Relaxed structures: Mo5Ni

In Mo5Ni at 7.5 GPa, every Mo atom was replaced by Fe, Ta or Re. Each began in the structure of Mo5Ni, and the atoms and the lattice relaxed at 7.5 GPa within its symmetry.

Fe5Ni (Cmmm), at 7.5 GPa, spin-polarized, relaxed in PBEsol (GPAW):
{"group": "Cmmm", "cell": {"a": 2.831, "b": 11.695, "c": 3.911}, "sites": [["Fe", "2c", 0, 0.5, 0.5], ["Fe", "4i", 0, 0.3327, 0], ["Fe", "4j", 0, 0.1657, 0.5], ["Ni", "2a", 0, 0, 0]]}

Fe5Ni (Cmmm), at 7.5 GPa, spin-polarized, relaxed in PBE (SIESTA):
{"group": "Cmmm", "cell": {"a": 2.828, "b": 11.962, "c": 3.995}, "sites": [["Fe", "2c", 0, 0.5, 0.5], ["Fe", "4i", 0, 0.3331, 0], ["Fe", "4j", 0, 0.1664, 0.5], ["Ni", "2a", 0, 0, 0]]}

Ta5Ni (Cmmm), at 7.5 GPa, relaxed in PBEsol (GPAW):
{"group": "Cmmm", "cell": {"a": 3.27, "b": 13.1, "c": 4.473}, "sites": [["Ni", "2a", 0, 0, 0], ["Ta", "2c", 0, 0.5, 0.5], ["Ta", "4i", 0, 0.3405, 0], ["Ta", "4j", 0, 0.1657, 0.5]]}

Ta5Ni (Cmmm), at 7.5 GPa, relaxed in PBE (SIESTA):
{"group": "Cmmm", "cell": {"a": 3.3, "b": 13.246, "c": 4.523}, "sites": [["Ni", "2a", 0, 0, 0], ["Ta", "2c", 0, 0.5, 0.5], ["Ta", "4i", 0, 0.3402, 0], ["Ta", "4j", 0, 0.1655, 0.5]]}

Re5Ni (Cmmm), at 7.5 GPa, relaxed in PBEsol (GPAW):
{"group": "Cmmm", "cell": {"a": 3.807, "b": 11.254, "c": 3.816}, "sites": [["Ni", "2a", 0, 0, 0], ["Re", "2c", 0, 0.5, 0.5], ["Re", "4i", 0, 0.3365, 0], ["Re", "4j", 0, 0.1629, 0.5]]}

Re5Ni (Cmmm), at 7.5 GPa, relaxed in PBE (SIESTA):
{"group": "Cmmm", "cell": {"a": 3.845, "b": 11.345, "c": 3.854}, "sites": [["Ni", "2a", 0, 0, 0], ["Re", "2c", 0, 0.5, 0.5], ["Re", "4i", 0, 0.3363, 0], ["Re", "4j", 0, 0.1628, 0.5]]}
